Relaxed structures: Cr3SnO8

Hydrostatic pressure was applied to Cr3SnO8. The atoms and the lattice relaxed at each pressure.

Cr3SnO8 (C2/m), spin-polarized, relaxed in PBEsol (VASP):
{"group": "C2/m", "cell": {"a": 8.905, "b": 5.977, "c": 4.515, "beta": 90.36}, "sites": [["Cr", "2d", 0, 0.5, 0.5], ["Cr", "4e", 0.25, 0.25, 0], ["O", "4i", 0.1513, 0, 0.1649], ["O", "4i", 0.154, 0.5, 0.2014], ["O", "8j", 0.1037, 0.2683, 0.6994], ["Sn", "2c", 0, 0, 0.5]]}

Cr3SnO8 (C2/m), at 3 GPa, spin-polarized, relaxed in PBEsol (VASP):
{"group": "C2/m", "cell": {"a": 8.842, "b": 5.96, "c": 4.502, "beta": 90.32}, "sites": [["Cr", "2d", 0, 0.5, 0.5], ["Cr", "4e", 0.25, 0.25, 0], ["O", "4i", 0.1499, 0, 0.1628], ["O", "4i", 0.1531, 0.5, 0.2002], ["O", "8j", 0.1048, 0.2684, 0.6979], ["Sn", "2c", 0, 0, 0.5]]}

Cr3SnO8 (C2/m), at 6 GPa, spin-polarized, relaxed in PBEsol (VASP):
{"group": "C2/m", "cell": {"a": 8.782, "b": 5.944, "c": 4.489, "beta": 90.28}, "sites": [["Cr", "2d", 0, 0.5, 0.5], ["Cr", "4e", 0.25, 0.25, 0], ["O", "4i", 0.1486, 0, 0.1608], ["O", "4i", 0.1523, 0.5, 0.199], ["O", "8j", 0.1058, 0.2685, 0.6962], ["Sn", "2c", 0, 0, 0.5]]}

Cr3SnO8 (C2/m), at 9 GPa, spin-polarized, relaxed in PBEsol (VASP):
{"group": "C2/m", "cell": {"a": 8.719, "b": 5.929, "c": 4.481, "beta": 90.25}, "sites": [["Cr", "2d", 0, 0.5, 0.5], ["Cr", "4e", 0.25, 0.25, 0], ["O", "4i", 0.147, 0, 0.1582], ["O", "4i", 0.1512, 0.5, 0.1971], ["O", "8j", 0.1072, 0.2686, 0.694], ["Sn", "2c", 0, 0, 0.5]]}
